Relaxed structures: VB2

In VB2, every V atom was replaced by Nb, Hf or Ta. Each began in the structure of VB2, and the atoms and the lattice relaxed within its symmetry.

NbB2 (P6/mmm), relaxed in r2SCAN+rVV10 (VASP):
{"group": "P6/mmm", "cell": {"a": 3.112, "c": 3.333}, "sites": [["B", "2d", "1/3", "2/3", 0.5], ["Nb", "1a", 0, 0, 0]]}

NbB2 (P6/mmm), held on the lattice of VB2, relaxed in PBEsol (VASP):
{"group": "P6/mmm", "cell": {"a": 2.983, "c": 2.989}, "sites": [["B", "2d", "1/3", "2/3", 0.5], ["Nb", "1a", 0, 0, 0]]}

NbB2 (P6/mmm), held on the lattice of VB2, relaxed in PBE (GPAW):
{"group": "P6/mmm", "cell": {"a": 2.999, "c": 3.039}, "sites": [["B", "2d", "1/3", "2/3", 0.5], ["Nb", "1a", 0, 0, 0]]}

NbB2 (P6/mmm), held on the lattice of VB2, relaxed in r2SCAN+rVV10 (VASP):
{"group": "P6/mmm", "cell": {"a": 2.986, "c": 3.014}, "sites": [["B", "2d", "1/3", "2/3", 0.5], ["Nb", "1a", 0, 0, 0]]}
